Hexagonal Gd2Zn6Si3 from first principles

The starting structure is that of La2Zn6Ge3 (P-62m), with La replaced by Gd, and Ge replaced by Si.

VASP relaxed the atoms and the lattice in PBE+U, with PBE PAW potentials (Si, Zn, Gd), a 520 eV cutoff, Gaussian smearing of 0.1 eV, U = 6 eV on Gd f and 4×4×3 k-points along the computed cell's own vectors. The spins are collinear and spin–orbit coupling is left out, so no moment has an orbital part. An atom's moment is the part within a sphere round it, so the atoms' moments needn't add up to the cell's. In a test, a search of spin orders like the one below ended with antiparallel spins for three in four known antiferromagnets, and with parallel ones for seven in eight ferromagnets.

Computing times, on virtual CPUs of a shared Intel Xeon server
Method | k-points | Work | Runs | Total CPU time
PBE+U (VASP) | 4×4×3 | 1 cell of 22 atoms, relaxed | 8 | 11 h
A total includes any relaxation, mostly from another method's geometry, and further runs for band edges, spin states, other properties or references, whose cells and meshes can differ.

The PBE+U formation energy is against the pure elements, each relaxed by the same method, and has no fitted corrections. In a test on known compounds, such values lay typically 0.05 eV per atom from measured enthalpies, and over 0.18 in one case of ten. It doesn't show whether the crystal is stable against other compounds.

The crystal is hexagonal (P-62m). Its 22-atom cell in fractional coordinates:
a, b, c = 7.498, 7.498, 8.055 Å; α, β, γ = 90°, 90°, 120°
Si 0.3791 0 0.25
Si 0.6209 0.6209 0.25
Si 0 0.3791 0.25
Si 0.3791 0 0.75
Si 0.6209 0.6209 0.75
Si 0 0.3791 0.75
Zn 0.7046 0 0.25
Zn 0 0.7046 0.25
Zn 0.1929 0 0
Zn 0.8071 0.8071 0
Zn 0.2954 0.2954 0.25
Zn 0 0.1929 0
Zn 0.7046 0 0.75
Zn 0 0.7046 0.75
Zn 0.1929 0 0.5
Zn 0.8071 0.8071 0.5
Zn 0.2954 0.2954 0.75
Zn 0 0.1929 0.5
Gd 0.6667 0.3333 0
Gd 0.3333 0.6667 0
Gd 0.6667 0.3333 0.5
Gd 0.3333 0.6667 0.5

Spin moments in μB, in the same order of atoms:
PBE+U: 0.00 0.00 0.00 0.00 0.00 0.00 0.00 0.00 0.00 0.00 0.00 0.00 0.00 0.00 0.00 0.00 0.00 0.00 6.93 −6.93 −6.93 6.93

Net spin moment of the 22-atom cell: PBE+U gives 0.00 μB
Formation energy: PBE+U gives −0.368 eV/atom
Volume: PBE+U gives 17.83 Å³ per atom

In PBE+U the state given has antiparallel spins that cancel, and no gap or one of under 0.1 eV. Its spins started with sizes of 7 μB on Gd. The cell was doubled to hold this order. The crystal was first relaxed from a start with parallel spins, and two other patterns of signs were then tried at that geometry. The lower lay 8 meV per atom of Gd below the first state, so it was relaxed in its turn and is the one given. The first had parallel spins, with a net moment of 28.44 μB for this cell. So small a difference leaves the true order open. The relaxation kept the symmetry of the atoms and their starting spins. Any distortions of under 0.02 Å were then averaged out.